Relaxed structures: Fe4Se3Te

Biaxial strain was applied to Fe4Se3Te in the (001) plane. Positive strain is tensile. Indices refer to the conventional cell of the ordered crystal (Pmm2). On the hexagonal axes of the simpler crystal in which Se and Te aren't told apart, (001) is of the type {10-10}. The atoms and the rest of the lattice relaxed, so that the only stress is the imposed one.

Fe4Se3Te (Pmm2), -1% biaxial strain in the (001) plane, spin-polarized, relaxed in PBEsol (VASP):
{"group": "Pmm2", "cell": {"a": 3.762, "b": 4.859, "c": 6.644}, "sites": [["Fe", "2g", 0, 0.2454, 0.0093], ["Fe", "2h", 0.5, 0.2436, 0.4885], ["Se", "1a", 0, 0, 0.3313], ["Se", "1c", 0.5, 0, 0.8355], ["Se", "1d", 0.5, 0.5, 0.1696], ["Te", "1b", 0, 0.5, 0.6678]]}

Fe4Se3Te (Pmm2), +1% biaxial strain in the (001) plane, spin-polarized, relaxed in PBEsol (VASP):
{"group": "Pmm2", "cell": {"a": 3.838, "b": 4.957, "c": 6.541}, "sites": [["Fe", "2g", 0, 0.2436, 0.0098], ["Fe", "2h", 0.5, 0.2419, 0.4894], ["Se", "1a", 0, 0, 0.3344], ["Se", "1c", 0.5, 0, 0.8341], ["Se", "1d", 0.5, 0.5, 0.1688], ["Te", "1b", 0, 0.5, 0.6643]]}

Fe4Se3Te (Pmm2), +2% biaxial strain in the (001) plane, spin-polarized, relaxed in PBEsol (VASP):
{"group": "Pmm2", "cell": {"a": 3.876, "b": 5.006, "c": 6.498}, "sites": [["Fe", "2g", 0, 0.2426, 0.0098], ["Fe", "2h", 0.5, 0.2407, 0.4897], ["Se", "1a", 0, 0, 0.3355], ["Se", "1c", 0.5, 0, 0.8344], ["Se", "1d", 0.5, 0.5, 0.168], ["Te", "1b", 0, 0.5, 0.6629]]}

Fe4Se3Te (Pmm2), +2% biaxial strain in the (001) plane, other dimensions held, spin-polarized, relaxed in PBEsol (VASP):
{"group": "Pmm2", "cell": {"a": 3.876, "b": 5.006, "c": 6.591}, "sites": [["Fe", "2g", 0, 0.2427, 0.0096], ["Fe", "2h", 0.5, 0.241, 0.4896], ["Se", "1a", 0, 0, 0.3347], ["Se", "1c", 0.5, 0, 0.8342], ["Se", "1d", 0.5, 0.5, 0.1689], ["Te", "1b", 0, 0.5, 0.6638]]}
